Crystal record: Cs2ZrCl4Br2 (C2/m)

The starting structure is a calculated one from the Alexandria database (agm004565505).

How was it computed?
HSE06: hybrid DFT (our DFT code), gave the structure
r2SCAN: meta-GGA DFT (our DFT code), relaxed for itself
r2SCAN+SOC: meta-GGA DFT (our DFT code), at the HSE06 geometry
MACE-MPA-0: machine-learned potential, relaxed for itself

Computing times, on virtual CPUs of a shared AMD EPYC server
Method | k-points | One run
HSE06 (our DFT code) | 4×4×5 | 78 s on 2 CPUs
HSE06 (VASP) | 2×2×3 | not given
r2SCAN (our DFT code) | 4×4×5 | 67 s on 1 CPU
r2SCAN+SOC (our DFT code) | 4×4×5 | 69 s on 2 CPUs
TM (VASP) | 4×4×5 | not given
HSEsol (our DFT code) | 2×2×3 | 51 s on 1 CPU
MACE-MPA-0 | n/a | under 1 s on 1 CPU
One run is the wall time to compute the 9-atom cell from scratch, at fixed geometry with those k-points, plus any analysis of its bands, orbitals and charges, which differs between methods. Semilocal runs correct the energies, forces and stresses of HSE06 (VASP) and HSEsol (our DFT code) for a coarse k-mesh, and a single run's time leaves them out.

The formation energy's elemental references include the Br2 molecule.

Where are the atoms?
Monoclinic, C2/m (No. 12), with a = 13.106 Å, b = 7.541 Å, c = 6.394 Å, β = 90.6°
Cl 8j (0.4240, 0.266, 0.218)
Br 4i (0.1672, 0, 0.235)
Zr 2a (0, 0, 0)
Cs 4i (0.6648, 0, 0.249)

What is known of its stability?
At 0 K, PBEsol in our DFT code finds no imaginary vibration at the zone centre.

What does the calculation predict?
Property | Method and value
Band gap (eV) | HSE06 gives 4.51, r2SCAN gives 3.62, r2SCAN+SOC gives 3.60
Formation energy (eV/atom) | HSE06 gives −2.067, r2SCAN gives −2.225, MACE-MPA-0 gives −2.023
Volume per atom (Å³) | HSE06 gives 35.11, r2SCAN gives 33.23, MACE-MPA-0 gives 36.02
Bulk modulus (GPa) | MACE-MPA-0 gives 9
Harmonic-mean hole mass (m_e) | r2SCAN+SOC gives 3.11
Shear modulus (GPa) | MACE-MPA-0 gives 4
Debye temperature from elasticity (K) | MACE-MPA-0 gives 103
Highest TO phonon at Γ (cm⁻¹) | MACE-MPA-0 gives 288

In HSE06 the gap is nearly direct.